Relaxed structures: Cu2CN2

Biaxial strain was applied to Cu2CN2 in the (100) plane. Positive strain is tensile. Indices refer to the conventional cell of the ordered crystal (I4/mmm). The atoms and the rest of the lattice relaxed, so that the only stress is the imposed one.

Cu2CN2 (I4/mmm), relaxed in WC (GPAW):
{"group": "I4/mmm", "cell": {"a": 3.583, "c": 9.357}, "sites": [["C", "2a", 0, 0, 0], ["Cu", "4d", 0, 0.5, 0.25], ["N", "4e", 0, 0, 0.1324]]}

Cu2CN2 (I4/mmm), relaxed in r2SCAN (VASP):
{"group": "I4/mmm", "cell": {"a": 3.617, "c": 9.318}, "sites": [["C", "2a", 0, 0, 0], ["Cu", "4d", 0, 0.5, 0.25], ["N", "4e", 0, 0, 0.1327]]}

Cu2CN2 (I4/mmm), relaxed in vdW-DF-cx (SIESTA):
{"group": "I4/mmm", "cell": {"a": 3.577, "c": 9.487}, "sites": [["C", "2a", 0, 0, 0], ["Cu", "4d", 0, 0.5, 0.25], ["N", "4e", 0, 0, 0.1334]]}

Cu2CN2 (I4/mmm), -0.75% biaxial strain in the (100) plane, relaxed in PBEsol (VASP):
{"group": "Immm", "cell": {"a": 3.542, "b": 3.603, "c": 9.269}, "sites": [["C", "2a", 0, 0, 0], ["Cu", "4j", 0, 0.5, 0.2487], ["N", "4i", 0, 0, 0.1339]]}

Cu2CN2 (I4/mmm), -0.75% biaxial strain in the (100) plane, relaxed in WC (GPAW):
{"group": "Immm", "cell": {"a": 3.556, "b": 3.618, "c": 9.287}, "sites": [["C", "2a", 0, 0, 0], ["Cu", "4j", 0, 0.5, 0.2475], ["N", "4i", 0, 0, 0.1333]]}

Cu2CN2 (I4/mmm), -0.75% biaxial strain in the (100) plane, relaxed in r2SCAN (VASP):
{"group": "Immm", "cell": {"a": 3.589, "b": 3.654, "c": 9.248}, "sites": [["C", "2a", 0, 0, 0], ["Cu", "4j", 0, 0.5, 0.2476], ["N", "4i", 0, 0, 0.1337]]}

Cu2CN2 (I4/mmm), -0.75% biaxial strain in the (100) plane, relaxed in vdW-DF-cx (SIESTA):
{"group": "Immm", "cell": {"a": 3.55, "b": 3.622, "c": 9.415}, "sites": [["C", "2a", 0, 0, 0], ["Cu", "4j", 0, 0.5, 0.2427], ["N", "4i", 0, 0, 0.1344]]}

Cu2CN2 (I4/mmm), -1.5% biaxial strain in the (100) plane, relaxed in PBEsol (VASP):
{"group": "Immm", "cell": {"a": 3.515, "b": 3.638, "c": 9.199}, "sites": [["C", "2a", 0, 0, 0], ["Cu", "4j", 0, 0.5, 0.2457], ["N", "4i", 0, 0, 0.1349]]}

Cu2CN2 (I4/mmm), -1.5% biaxial strain in the (100) plane, relaxed in WC (GPAW):
{"group": "Immm", "cell": {"a": 3.529, "b": 3.652, "c": 9.217}, "sites": [["C", "2a", 0, 0, 0], ["Cu", "4j", 0, 0.5, 0.2454], ["N", "4i", 0, 0, 0.1343]]}

Cu2CN2 (I4/mmm), -1.5% biaxial strain in the (100) plane, relaxed in r2SCAN (VASP):
{"group": "Immm", "cell": {"a": 3.562, "b": 3.687, "c": 9.178}, "sites": [["C", "2a", 0, 0, 0], ["Cu", "4j", 0, 0.5, 0.2436], ["N", "4i", 0, 0, 0.1346]]}

Cu2CN2 (I4/mmm), -1.5% biaxial strain in the (100) plane, relaxed in vdW-DF-cx (SIESTA):
{"group": "Immm", "cell": {"a": 3.524, "b": 3.658, "c": 9.344}, "sites": [["C", "2a", 0, 0, 0], ["Cu", "4j", 0, 0.5, 0.239], ["N", "4i", 0, 0, 0.1353]]}

Cu2CN2 (I4/mmm), -2.25% biaxial strain in the (100) plane, relaxed in PBEsol (VASP):
{"group": "Immm", "cell": {"a": 3.488, "b": 3.671, "c": 9.129}, "sites": [["C", "2a", 0, 0, 0], ["Cu", "4j", 0, 0.5, 0.2429], ["N", "4i", 0, 0, 0.1358]]}

Cu2CN2 (I4/mmm), -2.25% biaxial strain in the (100) plane, relaxed in WC (GPAW):
{"group": "Immm", "cell": {"a": 3.502, "b": 3.686, "c": 9.147}, "sites": [["C", "2a", 0, 0, 0], ["Cu", "4j", 0, 0.5, 0.2426], ["N", "4i", 0, 0, 0.1352]]}

Cu2CN2 (I4/mmm), -2.25% biaxial strain in the (100) plane, relaxed in r2SCAN (VASP):
{"group": "Immm", "cell": {"a": 3.535, "b": 3.722, "c": 9.108}, "sites": [["C", "2a", 0, 0, 0], ["Cu", "4j", 0, 0.5, 0.242], ["N", "4i", 0, 0, 0.1356]]}

Cu2CN2 (I4/mmm), -2.25% biaxial strain in the (100) plane, relaxed in vdW-DF-cx (SIESTA):
{"group": "Immm", "cell": {"a": 3.497, "b": 3.691, "c": 9.273}, "sites": [["C", "2a", 0, 0, 0], ["Cu", "4j", 0, 0.5, 0.2355], ["N", "4i", 0, 0, 0.1363]]}

Cu2CN2 (I4/mmm), -2.25% biaxial strain in the (100) plane, other dimensions held, relaxed in PBEsol (VASP):
{"group": "Immm", "cell": {"a": 3.488, "b": 3.569, "c": 9.129}, "sites": [["C", "2a", 0, 0, 0], ["Cu", "4j", 0, 0.5, 0.2443], ["N", "4i", 0, 0, 0.1355]]}

Cu2CN2 (I4/mmm), -2.25% biaxial strain in the (100) plane, other dimensions held, relaxed in WC (GPAW):
{"group": "Immm", "cell": {"a": 3.502, "b": 3.583, "c": 9.147}, "sites": [["C", "2a", 0, 0, 0], ["Cu", "4j", 0, 0.5, 0.2442], ["N", "4i", 0, 0, 0.1348]]}

Cu2CN2 (I4/mmm), -2.25% biaxial strain in the (100) plane, other dimensions held, relaxed in r2SCAN (VASP):
{"group": "Immm", "cell": {"a": 3.535, "b": 3.616, "c": 9.108}, "sites": [["C", "2a", 0, 0, 0], ["Cu", "4j", 0, 0.5, 0.2431], ["N", "4i", 0, 0, 0.1352]]}

Cu2CN2 (I4/mmm), -2.25% biaxial strain in the (100) plane, other dimensions held, relaxed in vdW-DF-cx (SIESTA):
{"group": "Immm", "cell": {"a": 3.497, "b": 3.577, "c": 9.273}, "sites": [["C", "2a", 0, 0, 0], ["Cu", "4j", 0, 0.5, 0.241], ["N", "4i", 0, 0, 0.1358]]}
